Monoclinic NbPd from first principles

NbPd was modelled from NbRh (P2/m) by replacing Rh by Pd.

Structure relaxed by r2SCAN in the program VASP. Relaxed separately: PBEsol (VASP), the machine-learned potential MACE-MPA-0 and SCAN (VASP).

Computing times, on virtual CPUs of a shared Intel Xeon server
Method | k-points | One run
r2SCAN (VASP) | 8×13×5 | 2.8 min on 6 CPUs
PBEsol (VASP) | 8×13×5 | 3 min on 1 CPU
SCAN (VASP) | 8×13×5 | 4.6 min on 12 CPUs
MACE-MPA-0 | n/a | under 1 s on 1 CPU
One run is the wall time to compute the 6-atom cell from scratch, at fixed geometry with those k-points, plus any analysis of its bands, orbitals and charges, which differs between methods.

Optical values are for the mean permittivity over polarisations, from direct transitions, broadened by 0.1 eV or more, and lack excitons, local fields and phonons. They have a k-mesh of their own (14×22×8), which can leave them a few per cent off. Free electrons have Gaussian fillings of 0.2 eV here, and an assumed damping of 0.1 eV. In tests on known metals, the reflectance of orange or red light was typically 5 points off, but up to 30 in coloured ones such as copper and gold. In tests on known crystals, the index and extinction at 193 nm were typically 0.1 off, and at times 0.6. The density of states is a broadened average over interpolated bands, and can be 20% or more from the value at the Fermi level itself.

data_NbPd
_symmetry_space_group_name_H-M 'P2/m'
_symmetry_Int_Tables_number 10
_cell_length_a 5.007
_cell_length_b 2.799
_cell_length_c 7.046
_cell_angle_alpha 90
_cell_angle_beta 101.68
_cell_angle_gamma 90
loop_
_atom_site_label
_atom_site_fract_x
_atom_site_fract_y
_atom_site_fract_z
Nb1 0 0 0
Nb2 0.2303 0 0.6723
Pd1 0.5 0.5 0
Pd2 0.276 0.5 0.3357

Property | Method and value
Formation energy (eV/atom) | r2SCAN gives −0.300, PBEsol gives −0.326, MACE-MPA-0 gives −0.291, SCAN gives −0.348
Volume per atom (Å³) | r2SCAN gives 16.12, PBEsol gives 15.73, MACE-MPA-0 gives 16.34, SCAN gives 15.92
Reflectance at 589 nm (%) | r2SCAN gives 62.8, PBEsol gives 63.0
Refractive index at 589 nm | r2SCAN gives 2.79, PBEsol gives 2.85
Extinction coefficient at 193 nm | r2SCAN gives 2.49, PBEsol gives 2.56
Bulk modulus (GPa) | MACE-MPA-0 gives 181
Density of states at E_F (states/eV per atom) | r2SCAN gives 0.69, PBEsol gives 0.71, SCAN gives 0.65
Highest phonon at Γ (cm⁻¹) | PBEsol gives 229, MACE-MPA-0 gives 193

It has no band gap in r2SCAN, and the states at the Fermi level are mainly Nb d and Pd d.

At 0 K, PBEsol finds no imaginary vibration at the zone centre.